Relaxed structures: Ag2Cu5Al5

The amount of Ga in Ag2Cu5Al5 was varied, by putting it in place of one Al atom (site 4 of 5) in cells of 48 and 12 atoms. In each cell the atoms and the lattice relaxed.

Ag2Cu5Al5 (P3m1), relaxed in SG4 (VASP):
{"group": "P3m1", "cell": {"a": 2.773, "c": 25.4}, "sites": [["Ag", "1a", 0, 0, 0.667], ["Ag", "1b", "1/3", "2/3", 0.7625], ["Al", "1a", 0, 0, 0.0018], ["Al", "1a", 0, 0, 0.1614], ["Al", "1a", 0, 0, 0.4853], ["Al", "1c", "2/3", "1/3", 0.2529], ["Al", "1c", "2/3", "1/3", 0.5777], ["Cu", "1a", 0, 0, 0.3307], ["Cu", "1a", 0, 0, 0.8475], ["Cu", "1b", "1/3", "2/3", 0.082], ["Cu", "1b", "1/3", "2/3", 0.4076], ["Cu", "1c", "2/3", "1/3", 0.9236]]}

Ag2Cu5Al5 (P3m1), relaxed in r2SCAN+SOC (our DFT code):
{"group": "P3m1", "cell": {"a": 2.779, "c": 25.447}, "sites": [["Ag", "1a", 0, 0, 0.666], ["Ag", "1b", "1/3", "2/3", 0.7632], ["Al", "1a", 0, 0, 0.0029], ["Al", "1a", 0, 0, 0.1619], ["Al", "1a", 0, 0, 0.4841], ["Al", "1c", "2/3", "1/3", 0.2526], ["Al", "1c", "2/3", "1/3", 0.5758], ["Cu", "1a", 0, 0, 0.3299], ["Cu", "1a", 0, 0, 0.849], ["Cu", "1b", "1/3", "2/3", 0.0829], ["Cu", "1b", "1/3", "2/3", 0.4069], ["Cu", "1c", "2/3", "1/3", 0.9249]]}

Ag2Cu5Al5 (P3m1), relaxed in HSE12s (our DFT code):
{"group": "P3m1", "cell": {"a": 2.824, "c": 25.617}, "sites": [["Ag", "1a", 0, 0, 0.6635], ["Ag", "1b", "1/3", "2/3", 0.7606], ["Al", "1a", 0, 0, 0.0043], ["Al", "1a", 0, 0, 0.1637], ["Al", "1a", 0, 0, 0.4862], ["Al", "1c", "2/3", "1/3", 0.2521], ["Al", "1c", "2/3", "1/3", 0.5742], ["Cu", "1a", 0, 0, 0.3299], ["Cu", "1a", 0, 0, 0.8474], ["Cu", "1b", "1/3", "2/3", 0.0847], ["Cu", "1b", "1/3", "2/3", 0.4083], ["Cu", "1c", "2/3", "1/3", 0.9252]]}

Ga substituting for Al (site 4 of 5) in Ag2Cu5Al5 (P3m1), 5% Ga, relaxed in r2SCAN (our DFT code):
{"group": "P3m1", "cell": {"a": 5.575, "c": 25.318}, "sites": [["Ag", "1a", 0, 0, 0.6647], ["Ag", "1c", "2/3", "1/3", 0.7629], ["Ag", "3d", 0.0001, 0.5001, 0.6651], ["Ag", "3d", 0.1666, 0.3332, 0.7627], ["Al", "1a", 0, 0, 0.0035], ["Al", "1a", 0, 0, 0.1624], ["Al", "1b", "1/3", "2/3", 0.2524], ["Al", "1b", "1/3", "2/3", 0.5745], ["Al", "3d", 0, 0.5, 0.0035], ["Al", "3d", 0, 0.5, 0.1625], ["Al", "3d", 0.333, 0.1665, 0.2522], ["Al", "3d", 0.3331, 0.1665, 0.5748], ["Al", "3d", 0.5, 0.0001, 0.4848], ["Cu", "1a", 0, 0, 0.3301], ["Cu", "1a", 0, 0, 0.8489], ["Cu", "1b", "1/3", "2/3", 0.9249], ["Cu", "1c", "2/3", "1/3", 0.0837], ["Cu", "1c", "2/3", "1/3", 0.4078], ["Cu", "3d", 0.0002, 0.5001, 0.8488], ["Cu", "3d", 0.1667, 0.3334, 0.0837], ["Cu", "3d", 0.1688, 0.3377, 0.4069], ["Cu", "3d", 0.3335, 0.1668, 0.9249], ["Cu", "3d", 0.501, 0.002, 0.3298], ["Ga", "1a", 0, 0, 0.485]]}

Ga substituting for Al (site 4 of 5) in Ag2Cu5Al5 (P3m1), 5% Ga, relaxed in PBEsol (our DFT code):
{"group": "P3m1", "cell": {"a": 5.568, "c": 25.163}, "sites": [["Ag", "1a", 0, 0, 0.6656], ["Ag", "1c", "2/3", "1/3", 0.7625], ["Ag", "3d", 0.0001, 0.5001, 0.6659], ["Ag", "3d", 0.1666, 0.3332, 0.7624], ["Al", "1a", 0, 0, 0.0025], ["Al", "1a", 0, 0, 0.1618], ["Al", "1b", "1/3", "2/3", 0.2529], ["Al", "1b", "1/3", "2/3", 0.5761], ["Al", "3d", 0, 0.5, 0.0025], ["Al", "3d", 0.0001, 0.5, 0.1619], ["Al", "3d", 0.333, 0.1665, 0.2527], ["Al", "3d", 0.3331, 0.1666, 0.5766], ["Al", "3d", 0.5001, 0.0001, 0.4855], ["Cu", "1a", 0, 0, 0.3307], ["Cu", "1a", 0, 0, 0.8478], ["Cu", "1b", "1/3", "2/3", 0.9238], ["Cu", "1c", "2/3", "1/3", 0.0829], ["Cu", "1c", "2/3", "1/3", 0.4083], ["Cu", "3d", 0.0003, 0.5001, 0.8477], ["Cu", "3d", 0.1667, 0.3334, 0.0829], ["Cu", "3d", 0.1685, 0.337, 0.4075], ["Cu", "3d", 0.3335, 0.1667, 0.9238], ["Cu", "3d", 0.5009, 0.0018, 0.3305], ["Ga", "1a", 0, 0, 0.4857]]}

Ga substituting for Al (site 4 of 5) in Ag2Cu5Al5 (P3m1), 5% Ga, relaxed in SG4 (VASP):
{"group": "P3m1", "cell": {"a": 5.565, "c": 25.229}, "sites": [["Ag", "1a", 0, 0, 0.6655], ["Ag", "1c", "2/3", "1/3", 0.762], ["Ag", "3d", 0.0001, 0.5001, 0.6659], ["Ag", "3d", 0.1666, 0.3332, 0.7619], ["Al", "1a", 0, 0, 0.0025], ["Al", "1a", 0, 0, 0.162], ["Al", "1b", "1/3", "2/3", 0.2527], ["Al", "1b", "1/3", "2/3", 0.5763], ["Al", "3d", 0, 0.5, 0.0025], ["Al", "3d", 0.0001, 0.5, 0.1621], ["Al", "3d", 0.3331, 0.1665, 0.2526], ["Al", "3d", 0.3331, 0.1666, 0.5768], ["Al", "3d", 0.5001, 0.0001, 0.486], ["Cu", "1a", 0, 0, 0.3308], ["Cu", "1a", 0, 0, 0.8472], ["Cu", "1b", "1/3", "2/3", 0.9236], ["Cu", "1c", "2/3", "1/3", 0.083], ["Cu", "1c", "2/3", "1/3", 0.4085], ["Cu", "3d", 0.0003, 0.5001, 0.8472], ["Cu", "3d", 0.1667, 0.3334, 0.0829], ["Cu", "3d", 0.1684, 0.3367, 0.4078], ["Cu", "3d", 0.3335, 0.1667, 0.9236], ["Cu", "3d", 0.5008, 0.0015, 0.3306], ["Ga", "1a", 0, 0, 0.4862]]}

Ga substituting for Al (site 4 of 5) in Ag2Cu5Al5 (P3m1), 5% Ga, relaxed in HSE06 (our DFT code):
{"group": "P3m1", "cell": {"a": 5.638, "c": 25.526}, "sites": [["Ag", "1a", 0, 0, 0.6636], ["Ag", "1c", "2/3", "1/3", 0.7614], ["Ag", "3d", 0.0002, 0.5001, 0.6642], ["Ag", "3d", 0.1666, 0.3331, 0.7613], ["Al", "1a", 0, 0, 0.0039], ["Al", "1a", 0, 0, 0.163], ["Al", "1b", "1/3", "2/3", 0.2522], ["Al", "1b", "1/3", "2/3", 0.5742], ["Al", "3d", 0.0001, 0.5001, 0.1632], ["Al", "3d", 0.3331, 0.1666, 0.2521], ["Al", "3d", 0.3335, 0.1667, 0.5748], ["Al", "3d", 0.5, 0, 0.004], ["Al", "3d", 0.5002, 0.0004, 0.4857], ["Cu", "1a", 0, 0, 0.3298], ["Cu", "1a", 0, 0, 0.8478], ["Cu", "1b", "1/3", "2/3", 0.9252], ["Cu", "1c", "2/3", "1/3", 0.0843], ["Cu", "1c", "2/3", "1/3", 0.4085], ["Cu", "3d", 0.0002, 0.5001, 0.8478], ["Cu", "3d", 0.1667, 0.3334, 0.0843], ["Cu", "3d", 0.1686, 0.3371, 0.4076], ["Cu", "3d", 0.3337, 0.1668, 0.9252], ["Cu", "3d", 0.5009, 0.0018, 0.3297], ["Ga", "1a", 0, 0, 0.4864]]}

Ga substituting for Al (site 4 of 5) in Ag2Cu5Al5 (P3m1), 20% Ga, relaxed in r2SCAN (our DFT code):
12
Lattice="2.782 0 0 -1.391 2.4093 0 0 0 25.5218" pbc="T T T"
Al 0 0 0.078
Cu 0 1.606 2.112
Al 0 0 4.121
Al 1.391 0.803 6.428
Cu 0 0 8.394
Cu 0 1.606 10.34
Ga 0 0 12.345
Al 1.391 0.803 14.714
Ag 0 0 17.031
Ag 0 1.606 19.503
Cu 0 0 21.688
Cu 1.391 0.803 23.616

Ga substituting for Al (site 4 of 5) in Ag2Cu5Al5 (P3m1), 20% Ga, relaxed in PBEsol (our DFT code):
12
Lattice="2.7745 0 0 -1.3872 2.4028 0 0 0 25.4175" pbc="T T T"
Al 0 0 0.052
Cu 0 1.602 2.08
Al 0 0 4.087
Al 1.387 0.801 6.413
Cu 0 0 8.376
Cu 0 1.602 10.311
Ga 0 0 12.311
Al 1.387 0.801 14.697
Ag 0 0 16.986
Ag 0 1.602 19.417
Cu 0 0 21.573
Cu 1.387 0.801 23.493

Ga substituting for Al (site 4 of 5) in Ag2Cu5Al5 (P3m1), 20% Ga, relaxed in SG4 (VASP):
12
Lattice="2.773 0 0 -1.3865 2.4015 0 0 0 25.4827" pbc="T T T"
Al 0 0 0.051
Cu 0 1.601 2.087
Al 0 0 4.102
Al 1.387 0.8 6.428
Cu 0 0 8.401
Cu 0 1.601 10.347
Ga 0 0 12.357
Al 1.387 0.8 14.739
Ag 0 0 17.028
Ag 0 1.601 19.453
Cu 0 0 21.615
Cu 1.387 0.8 23.546

Ga substituting for Al (site 4 of 5) in Ag2Cu5Al5 (P3m1), 20% Ga, relaxed in r2SCAN+SOC (our DFT code):
12
Lattice="2.7819 0 0 -1.391 2.4092 0 0 0 25.5151" pbc="T T T"
Al 0 0 0.077
Cu 0 1.606 2.111
Al 0 0 4.12
Al 1.391 0.803 6.427
Cu 0 0 8.393
Cu 0 1.606 10.338
Ga 0 0 12.344
Al 1.391 0.803 14.712
Ag 0 0 17.026
Ag 0 1.606 19.496
Cu 0 0 21.68
Cu 1.391 0.803 23.608

Ga substituting for Al (site 4 of 5) in Ag2Cu5Al5 (P3m1), 20% Ga, relaxed in HSE06 (our DFT code):
12
Lattice="2.8269 0 0 -1.4134 2.4482 0 0 0 25.5197" pbc="T T T"
Al 0 0 0.102
Cu 0 1.632 2.15
Al 0 0 4.157
Al 1.413 0.816 6.422
Cu 0 0 8.398
Cu 0 1.632 10.378
Ga 0 0 12.399
Al 1.413 0.816 14.678
Ag 0 0 16.967
Ag 0 1.632 19.446
Cu 0 0 21.647
Cu 1.413 0.816 23.616

Ga substituting for Al (site 4 of 5) in Ag2Cu5Al5 (P3m1), 20% Ga, relaxed in HSE12s (our DFT code):
12
Lattice="2.8319 0 0 -1.4159 2.4525 0 0 0 25.6316" pbc="T T T"
Al 0 0 0.11
Cu 0 1.635 2.168
Al 0 0 4.185
Al 1.416 0.817 6.444
Cu 0 0 8.433
Cu 0 1.635 10.424
Ga 0 0 12.459
Al 1.416 0.817 14.736
Ag 0 0 17.037
Ag 0 1.635 19.52
Cu 0 0 21.735
Cu 1.416 0.817 23.721
